Relaxed structures: Si2CGe

In Si2CGe, one Ge atom in 8 was replaced by P, As or Sb. All runs used one cell of 32 atoms, in which the atoms and the lattice relaxed.

P substituting for Ge in Si2CGe (P-4m2), 1 in 8, relaxed in PBE (GPAW):
{"group": "I-42m", "cell": {"a": 9.824, "c": 10.147}, "sites": [["C", "16j", 0.0005, 0.2477, 0.7528], ["Ge", "2b", 0, 0, 0.5], ["Ge", "4c", 0, 0.5, 0], ["Ge", "8i", 0.2499, 0.2499, 0.4994], ["P", "2a", 0, 0, 0], ["Si", "8i", 0.1236, 0.1236, 0.1479], ["Si", "8i", 0.1251, 0.1251, 0.6528], ["Si", "16j", 0.1247, 0.374, 0.3474]]}

As substituting for Ge in Si2CGe (P-4m2), 1 in 8, relaxed in PBE (GPAW):
{"group": "I-42m", "cell": {"a": 9.854, "c": 10.186}, "sites": [["As", "2a", 0, 0, 0], ["C", "16j", 0.0001, 0.2488, 0.751], ["Ge", "2b", 0, 0, 0.5], ["Ge", "4c", 0, 0.5, 0], ["Ge", "8i", 0.2497, 0.2497, 0.4993], ["Si", "8i", 0.1251, 0.1251, 0.6518], ["Si", "8i", 0.1273, 0.1273, 0.1526], ["Si", "16j", 0.125, 0.3749, 0.8482]]}

Sb substituting for Ge in Si2CGe (P-4m2), 1 in 8, relaxed in PBE (GPAW):
{"group": "I-42m", "cell": {"a": 9.898, "c": 10.262}, "sites": [["C", "16j", 0.0002, 0.2512, 0.2524], ["Ge", "2b", 0, 0, 0.5], ["Ge", "4c", 0, 0.5, 0], ["Ge", "8i", 0.25, 0.25, 0.4992], ["Sb", "2a", 0, 0, 0], ["Si", "8i", 0.1252, 0.1252, 0.6501], ["Si", "8i", 0.1329, 0.1329, 0.1617], ["Si", "16j", 0.1232, 0.3744, 0.849]]}
